Relaxed structures: HfVSe4

A uniaxial stress strained a sheet of HfVSe4 along a shortest lattice vector. Positive strain is tensile. The atoms and the rest of the lattice relaxed, so that the only stress is the imposed one.

A sheet of HfVSe4, -1% uniaxial strain along a shortest lattice vector, spin-polarized, relaxed in PBEsol (GPAW):
6
Lattice="3.4785 0 0 0 6.1128 0 0 0 16.2313" pbc="T T F"
Se 0 4.162 6.495
Se 1.739 0.93 6.567
V 0 0 8.116
Hf 1.739 3.056 8.116
Se 0 1.951 9.736
Se 1.739 5.182 9.665

A sheet of HfVSe4, -0.5% uniaxial strain along a shortest lattice vector, spin-polarized, relaxed in PBEsol (GPAW):
6
Lattice="3.496 0 0 0 6.1081 0 0 0 16.2313" pbc="T T F"
Se 0 4.155 6.498
Se 1.748 0.927 6.569
V 0 0 8.116
Hf 1.748 3.054 8.116
Se 0 1.953 9.733
Se 1.748 5.181 9.662

A sheet of HfVSe4, +0.5% uniaxial strain along a shortest lattice vector, spin-polarized, relaxed in PBEsol (GPAW):
6
Lattice="3.5312 0 0 0 6.0973 0 0 0 16.2313" pbc="T T F"
Se 0 4.141 6.505
Se 1.766 0.92 6.575
V 0 0 8.116
Hf 1.766 3.049 8.116
Se 0 1.956 9.726
Se 1.766 5.178 9.656

A sheet of HfVSe4, +1% uniaxial strain along a shortest lattice vector, spin-polarized, relaxed in PBEsol (GPAW):
6
Lattice="3.5487 0 0 0 6.0913 0 0 0 16.2313" pbc="T T F"
Se 0 4.134 6.508
Se 1.774 0.916 6.578
V 0 0 8.116
Hf 1.774 3.046 8.116
Se 0 1.957 9.723
Se 1.774 5.175 9.653

A sheet of HfVSe4, +1% uniaxial strain along a shortest lattice vector, other dimensions held, spin-polarized, relaxed in PBEsol (GPAW):
6
Lattice="3.5487 0 0 0 6.1028 0 0 0 16.2313" pbc="T T F"
Se 0 4.143 6.51
Se 1.774 0.919 6.579
V 0 0 8.116
Hf 1.774 3.051 8.116
Se 0 1.96 9.721
Se 1.774 5.184 9.652
